Trigonal Ba6Cr5O15 from first principles

The starting structure is that of Sr6Rh5O15 (R32), with Rh replaced by Cr, and Sr replaced by Ba.

Method
VASP relaxed the atoms and the lattice in PBE+U, with PBE PAW potentials (O, Cr_pv, Ba_sv_GW), a 520 eV cutoff, Gaussian smearing of 0.05 eV, U = 3.7 eV on Cr d and 3×3×3 k-points along the computed cell's own vectors. r2SCAN was run once at that geometry, with no U, from the same starting spins. Its potential for Cr has the 3p shell in the core. The spins are collinear and spin–orbit coupling is left out, so no moment has an orbital part. An atom's moment is the part within a sphere round it, so the atoms' moments needn't add up to the cell's. In a test, such moments on V to Ni lay typically 0.2 to 0.4 μB from measured ordered moments. In a test, a search of spin orders like the one below ended with antiparallel spins for three in four known antiferromagnets, and with parallel ones for seven in eight ferromagnets.

Computing times, on virtual CPUs of a shared Intel Xeon server
Method | k-points | Work | Runs | Total CPU time
PBE+U (VASP) | 3×3×3 | 1 cell of 26 atoms, relaxed | 8 | 2.3 h
r2SCAN (VASP) | 3×3×3 | 1 cell of 26 atoms, fixed geometry | 1 | 47 min
A total includes any relaxation, mostly from another method's geometry, and further runs for band edges, spin states, other properties or references, whose cells and meshes can differ.

The PBE+U formation energy is against the pure elements, each relaxed by the same method but with no U on Cr. It includes the fitted corrections of Wang et al. (2021) that the Materials Project uses: −0.687 eV for each O and −1.999 eV for each Cr. In a test on known compounds, such values lay typically 0.05 eV per atom from measured enthalpies, and over 0.18 in one case of ten. It doesn't show whether the crystal is stable against other compounds.

Structure
The crystal is trigonal (R32). Its 26-atom cell in POSCAR format:
Ba6Cr5O15
1.0
5.1144 2.9528 4.3381
-5.1144 2.9528 4.3381
0 -5.9056 4.3381
O Cr Ba
15 5 6
Direct
0.553 0.3767 0.2729
0.2729 0.553 0.3767
0.3767 0.2729 0.553
0.6233 0.447 0.7271
0.7271 0.6233 0.447
0.447 0.7271 0.6233
0.848 0.152 0
0 0.848 0.152
0.152 0 0.848
0.0359 0.2035 0.3384
0.3384 0.0359 0.2035
0.9641 0.6616 0.7965
0.6616 0.7965 0.9641
0.7965 0.9641 0.6616
0.2035 0.3384 0.0359
0.9045 0.9045 0.9045
0.0955 0.0955 0.0955
0.705 0.705 0.705
0.295 0.295 0.295
0.5 0.5 0.5
0.6776 0 0.3224
0 0.3224 0.6776
0.3224 0.6776 0
0.8587 0.5 0.1413
0.5 0.1413 0.8587
0.1413 0.8587 0.5

Spin moments in μB, in the same order of atoms:
PBE+U: −0.11 −0.11 −0.11 −0.11 −0.11 −0.11 −0.03 −0.03 −0.03 −0.03 −0.03 −0.03 −0.03 −0.03 −0.03 2.53 2.53 2.88 2.88 1.81 0.00 0.00 0.00 0.00 0.00 0.00
r2SCAN: −0.06 −0.06 −0.06 −0.06 −0.06 −0.06 0.00 0.00 0.00 0.00 0.00 0.00 0.00 0.00 0.00 2.43 2.43 2.69 2.69 1.74 0.00 0.00 0.00 0.00 0.00 0.00

Results
Net spin moment of the 26-atom cell: PBE+U gives 12.00 μB, r2SCAN gives 12.00 μB
Formation energy: PBE+U gives −2.659 eV/atom
Volume: PBE+U gives 15.12 Å³ per atom

In PBE+U the state given has parallel spins, and a gap at the computed k-points. Its spins started with sizes of 4 μB on Cr. The crystal was first relaxed from a start with parallel spins, and two other patterns of signs were then tried at that geometry. The first state is the one given. The nearest other had antiparallel spins that don't cancel, with a net moment of 10.00 μB for this cell, and lay 15 meV per atom of Cr above it. An order that wasn't tried may lie lower. The relaxation kept the symmetry of the atoms and their starting spins. Any distortions of under 0.02 Å were then averaged out.